La2NiSiO6 (P4/mmm)

This crystal was built from La2PtSiO6 (P4/mmm; itself made from LaCoO3 by substitution) by replacing Pt by Ni.

Quantum ESPRESSO relaxed the cell in PBE, with GBRV 1.5 ultrasoft PBE pseudopotentials, cutoffs of 45 Ry for the orbitals and 360 Ry for the density, and Gaussian smearing of 0.1 eV. A copy was also relaxed with the machine-learned potential SevenNet-0.

Computing times, on virtual CPUs of a shared server
Method | k-points | One run
PBE (Quantum ESPRESSO) | 9×9×4 | 3.8 min on 8 CPUs
SevenNet-0 | n/a | under 1 s on 1 CPU
One run is the wall time to compute the 10-atom cell from scratch, at fixed geometry with those k-points, plus any analysis of its bands, orbitals and charges, which differs between methods.

A machine-learned potential finds that this structure, once disturbed, distorts and gains at least 73 meV per atom. The density of states is a broadened average over interpolated bands, and can be 20% or more from the value at the Fermi level itself. PBE often misses the gap of magnetic compounds like this one. The spins were started parallel, and another order may lie lower.

Formation energy (eV/atom): PBE gives −2.594
Spin moment per atom (μB): PBE gives 0.05
Volume per atom (Å³): PBE gives 11.21, SevenNet-0 gives 11.31
Bulk modulus (GPa): SevenNet-0 gives 176
Density of states at E_F (states/eV per atom): PBE gives 0.19

It has no band gap in PBE, and the states at the Fermi level are mainly Ni d.

At 0 K, SevenNet-0 finds it unstable, with imaginary vibration at the zone centre (down to 195i cm⁻¹).

data_La2NiSiO6
_symmetry_space_group_name_H-M 'P4/mmm'
_symmetry_Int_Tables_number 123
_cell_length_a 3.784
_cell_length_b 3.784
_cell_length_c 7.832
_cell_angle_alpha 90
_cell_angle_beta 90
_cell_angle_gamma 90
loop_
_atom_site_label
_atom_site_fract_x
_atom_site_fract_y
_atom_site_fract_z
O1 0 0 0.2809
O2 0 0.5 0
O3 0 0.5 0.5
Si1 0 0 0.5
La1 0.5 0.5 0.2365
Ni1 0 0 0